Crystal record: K4CdZnSn2 (Cm)

This crystal was derived from Rb4CdZnSn2 (C2/m) by replacing Rb by K, then rearranging the Zn and Cd atoms into a pattern of space group Cm.

We optimised the atoms and lattice with plane-wave r2SCAN in VASP, keeping the symmetry. We then ran the hybrid HSE06 (VASP) on the result. For comparison we relaxed it with PBEsol (VASP).

Computing times, on virtual CPUs of a shared Intel Xeon server
Method | k-points | One run
r2SCAN (VASP) | 3×3×2 | not given
r2SCAN (GPAW) | 3×3×2 | 94 min on 8 CPUs
PBEsol (VASP) | 3×3×2 | not given
PBE0 (VASP) | 2×2×1 | not given
HSE06 (VASP) | 2×2×1 | not given
One run is the wall time to compute the 24-atom cell from scratch, at fixed geometry with those k-points, plus any analysis of its bands, orbitals and charges, which differs between methods.

data_K4CdZnSn2
_symmetry_space_group_name_H-M 'Cm'
_symmetry_Int_Tables_number 8
_cell_length_a 15.354
_cell_length_b 10.88
_cell_length_c 10.552
_cell_angle_alpha 90
_cell_angle_beta 93.71
_cell_angle_gamma 90
loop_
_atom_site_label
_atom_site_fract_x
_atom_site_fract_y
_atom_site_fract_z
Zn1 0.8332 0 0.1666
Zn2 0.1705 0 0.8359
Cd1 0.4968 0 0.4982
K1 0.4655 0.3302 0.6815
K2 0.2989 0.1711 0.3467
K3 0.1293 0.3278 0.01
K4 0.0375 0.1709 0.32
K5 0.3654 0.1719 0.9854
K6 0.2031 0.3295 0.655
Cd2 0.9987 0 0.001
Zn3 0.3329 0 0.6726
Cd3 0.6684 0 0.3272
Sn1 0.8419 0 0.4148
Sn2 0.1727 0 0.083
Sn3 0.496 0 0.7584
Sn4 0.1696 0 0.5894
Sn5 0.4952 0 0.2368
Sn6 0.8246 0 0.9189

Band gap (eV): r2SCAN gives 0.29, HSE06 gives 0.45, PBEsol gives 0.11
Formation energy (eV/atom): r2SCAN gives −0.266, PBEsol gives −0.182
Volume per atom (Å³): r2SCAN gives 36.65, PBEsol gives 35.47

PBE0 typically makes a semiconductor's gap 0.5 eV too wide. The hybrid PBE0 in the program VASP disagrees on the band gap, giving 1.02 eV. LMBJ in the program VASP has no result, as it failed a test of convergence.

At 0 K, the machine-learned potential PET-OMAD-S finds no imaginary vibration at the zone centre.